Relaxed structures: Fe4Co3

Films of Fe4Co3 were cut with (0001) or (10-11) faces. Each has the bulk's composition, and bare surfaces. Indices refer to the conventional cell of the ordered crystal (R-3m). On the cubic axes of the simpler crystal in which Fe and Co aren't told apart, (0001) is of the type {111} and (10-11) is of the type {433}. The in-plane lattice was held at the bulk's, and all atoms relaxed.

Fe4Co3 (R-3m), spin-polarized, relaxed in r2SCAN:
{"group": "R-3m", "cell": {"a": 4.011, "c": 17.22}, "sites": [["Co", "3a", 0, 0, 0], ["Co", "6c", 0, 0, 0.4282], ["Fe", "6c", 0, 0, 0.141], ["Fe", "6c", 0, 0, 0.2862]]}

Fe4Co3 (R-3m), spin-polarized, relaxed in PBEsol:
{"group": "R-3m", "cell": {"a": 3.962, "c": 16.987}, "sites": [["Co", "3a", 0, 0, 0], ["Co", "6c", 0, 0, 0.4274], ["Fe", "6c", 0, 0, 0.1427], ["Fe", "6c", 0, 0, 0.2856]]}

The (0001) surface of Fe4Co3 (R-3m), 11.3 Å film, spin-polarized, relaxed in r2SCAN:
14
Lattice="4.0114 0 0 -2.0057 3.474 0 0 0 23.5091" pbc="T T F"
Fe 0 2.316 6.532
Co 2.006 1.158 7.325
Fe 0 0 7.956
Co 0 2.316 8.87
Fe 2.006 1.158 9.705
Co 0 0 10.512
Fe 0 2.316 11.3
Fe 2.006 1.158 12.209
Co 0 0 12.997
Fe 0 2.316 13.804
Co 2.006 1.158 14.639
Fe 0 0 15.553
Co 0 2.316 16.184
Fe 2.006 1.158 16.977

The (0001) surface of Fe4Co3 (R-3m), 11.3 Å film, spin-polarized, relaxed in PBEsol:
14
Lattice="3.9619 0 0 -1.9809 3.4311 0 0 0 23.5091" pbc="T T F"
Fe 0 2.287 6.62
Co 1.981 1.144 7.392
Fe 0 0 7.975
Co 0 2.287 8.93
Fe 1.981 1.144 9.728
Co 0 0 10.51
Fe 0 2.287 11.332
Fe 1.981 1.144 12.177
Co 0 0 12.999
Fe 0 2.287 13.781
Co 1.981 1.144 14.579
Fe 0 0 15.534
Co 0 2.287 16.117
Fe 1.981 1.144 16.889

The (10-11) surface of Fe4Co3 (R-3m), 10.1 Å film, spin-polarized, relaxed in r2SCAN:
21
Lattice="4.0114 0 0 -2.0057 5.856 0 0 0 22.6014" pbc="T T F"
Co 2.006 3.728 6.624
Fe 0 0.374 7.003
Fe 0 2.813 7.494
Co 0 5.163 7.885
Fe 2.006 1.661 8.257
Fe 2.006 4.136 8.869
Co 0 0.683 9.353
Co 0 3.098 9.856
Fe 0 5.508 10.311
Fe 2.006 2.095 10.807
Co 2.006 4.479 11.301
Fe 0 1.007 11.794
Fe 0 3.449 12.291
Co 2.006 0.004 12.745
Co 2.006 2.419 13.248
Fe 2.006 4.822 13.732
Fe 0 1.44 14.345
Co 0 3.795 14.717
Fe 2.006 0.289 15.108
Fe 2.006 2.727 15.599
Co 2.006 5.23 15.978

The (10-11) surface of Fe4Co3 (R-3m), 10.1 Å film, spin-polarized, relaxed in PBEsol:
21
Lattice="3.9619 0 0 -1.9809 5.7769 0 0 0 22.6014" pbc="T T F"
Co 1.981 3.705 6.715
Fe 0 0.386 7.053
Fe 0 2.765 7.53
Co 0 5.108 7.933
Fe 1.981 1.657 8.304
Fe 1.981 4.077 8.919
Co 0 0.664 9.376
Co 0 3.069 9.877
Fe 0 5.441 10.326
Fe 1.981 2.034 10.799
Co 1.981 4.418 11.301
Fe 0 1.025 11.803
Fe 0 3.396 12.275
Co 0 5.767 12.725
Co 1.981 2.395 13.226
Fe 1.981 4.759 13.682
Fe 0 1.402 14.298
Co 0 3.729 14.669
Fe 1.981 0.295 15.072
Fe 1.981 2.674 15.548
Co 1.981 5.131 15.886
